Computed properties of SnPSe (Pnna)

This crystal was derived from GeAsSe (Pnna) by replacing Ge by Sn, then replacing As by P.

Method
Structure relaxed by r2SCAN+rVV10 in the program VASP. Also run on that structure: the hybrid HSE06 (VASP). Relaxed separately: rev-vdW-DF2 (VASP).

Computing times, on virtual CPUs of a shared Intel Xeon server
Method | k-points | One run
r2SCAN+rVV10 (VASP) | 4×2×2 | 3.7 min on 16 CPUs
rev-vdW-DF2 (VASP) | 4×2×2 | 2.8 min on 8 CPUs
B1WC (VASP) | 2×1×1 | 2.1 min on 6 CPUs
HSE06 (VASP) | 2×1×1 | 3.2 min on 6 CPUs
One run is the wall time to compute the 24-atom cell from scratch, at fixed geometry with those k-points, plus any analysis of its bands, orbitals and charges, which differs between methods.

The formation energy's elemental references include orthorhombic P.

Structure
data_SnPSe
_symmetry_space_group_name_H-M 'Pnna'
_symmetry_Int_Tables_number 52
_cell_length_a 5.312
_cell_length_b 10.602
_cell_length_c 11.809
_cell_angle_alpha 90
_cell_angle_beta 90
_cell_angle_gamma 90
loop_
_atom_site_label
_atom_site_fract_x
_atom_site_fract_y
_atom_site_fract_z
Sn1 0.25 0 0.2323
Sn2 0.2202 0.25 0.75
P1 0.4012 0.0708 0.6309
Se1 0.41 0.1695 0.0993

Sn has 2 P at 2.55 to 2.57 and 2 Se at 2.53 to 2.57 Å.

Properties
Band gap (eV): r2SCAN+rVV10 gives 1.42, HSE06 gives 1.91, rev-vdW-DF2 gives 0.88
Formation energy (eV/atom): r2SCAN+rVV10 gives −0.182, rev-vdW-DF2 gives −0.127
Volume per atom (Å³): r2SCAN+rVV10 gives 27.71, rev-vdW-DF2 gives 27.38
Harmonic-mean electron mass (m_e): r2SCAN+rVV10 gives 0.574, rev-vdW-DF2 gives 0.446
Harmonic-mean hole mass (m_e): r2SCAN+rVV10 gives 0.52, rev-vdW-DF2 gives 0.45

In r2SCAN+rVV10 the gap is indirect; the valence edge is mainly Se p and P p.